Relaxed structures: BiSb3Te6

A uniaxial stress strained BiSb3Te6 along [010]. Positive strain is tensile. Indices refer to the conventional cell of the ordered crystal (Pm). On the hexagonal axes of the simpler crystal in which Sb and Bi aren't told apart, [010] is of the type <11-20>. The atoms and the rest of the lattice relaxed, so that the only stress is the imposed one.

BiSb3Te6 (Pm), -1% uniaxial strain along [010], relaxed in PBE+D3(BJ) (VASP):
{"group": "Pm", "cell": {"a": 7.476, "b": 4.256, "c": 10.354, "beta": 104.3}, "sites": [["Bi", "1b", 0.1025, 0.5, 0.8042], ["Sb", "1a", 0.3976, 0, 0.1936], ["Sb", "1a", 0.5986, 0, 0.8012], ["Sb", "1b", 0.9005, 0.5, 0.2023], ["Te", "1a", 0.2167, 0, 0.6266], ["Te", "1a", 0.7883, 0, 0.3706], ["Te", "1a", 0.9977, 0, 0.0051], ["Te", "1b", 0.2901, 0.5, 0.3652], ["Te", "1b", 0.5049, 0.5, 0.0014], ["Te", "1b", 0.7031, 0.5, 0.6298]]}

BiSb3Te6 (Pm), -2% uniaxial strain along [010], relaxed in PBE+D3(BJ) (VASP):
{"group": "Pm", "cell": {"a": 7.502, "b": 4.213, "c": 10.398, "beta": 104.66}, "sites": [["Bi", "1b", 0.1027, 0.5, 0.8041], ["Sb", "1a", 0.3974, 0, 0.1935], ["Sb", "1a", 0.5987, 0, 0.8012], ["Sb", "1b", 0.9005, 0.5, 0.2025], ["Te", "1a", 0.2164, 0, 0.6263], ["Te", "1a", 0.7885, 0, 0.3708], ["Te", "1a", 0.9975, 0, 0.005], ["Te", "1b", 0.2905, 0.5, 0.3653], ["Te", "1b", 0.505, 0.5, 0.0014], ["Te", "1b", 0.7029, 0.5, 0.6297]]}

BiSb3Te6 (Pm), -3% uniaxial strain along [010], relaxed in PBE+D3(BJ) (VASP):
{"group": "Pm", "cell": {"a": 7.517, "b": 4.17, "c": 10.456, "beta": 104.94}, "sites": [["Bi", "1b", 0.1028, 0.5, 0.8042], ["Sb", "1a", 0.3971, 0, 0.1934], ["Sb", "1a", 0.5989, 0, 0.8014], ["Sb", "1b", 0.9003, 0.5, 0.2023], ["Te", "1a", 0.2163, 0, 0.6264], ["Te", "1a", 0.7887, 0, 0.3707], ["Te", "1a", 0.9974, 0, 0.005], ["Te", "1b", 0.2906, 0.5, 0.3653], ["Te", "1b", 0.505, 0.5, 0.0015], ["Te", "1b", 0.7028, 0.5, 0.6299]]}

BiSb3Te6 (Pm), -3% uniaxial strain along [010], other dimensions held, relaxed in PBE+D3(BJ) (VASP):
{"group": "Pm", "cell": {"a": 7.453, "b": 4.17, "c": 10.302, "beta": 103.96}, "sites": [["Bi", "1b", 0.104, 0.5, 0.8033], ["Sb", "1a", 0.3958, 0, 0.1943], ["Sb", "1a", 0.6004, 0, 0.8003], ["Sb", "1b", 0.8987, 0.5, 0.2036], ["Te", "1a", 0.2196, 0, 0.6236], ["Te", "1a", 0.7853, 0, 0.3738], ["Te", "1a", 0.9972, 0, 0.0053], ["Te", "1b", 0.2874, 0.5, 0.3679], ["Te", "1b", 0.5054, 0.5, 0.0013], ["Te", "1b", 0.7063, 0.5, 0.6267]]}
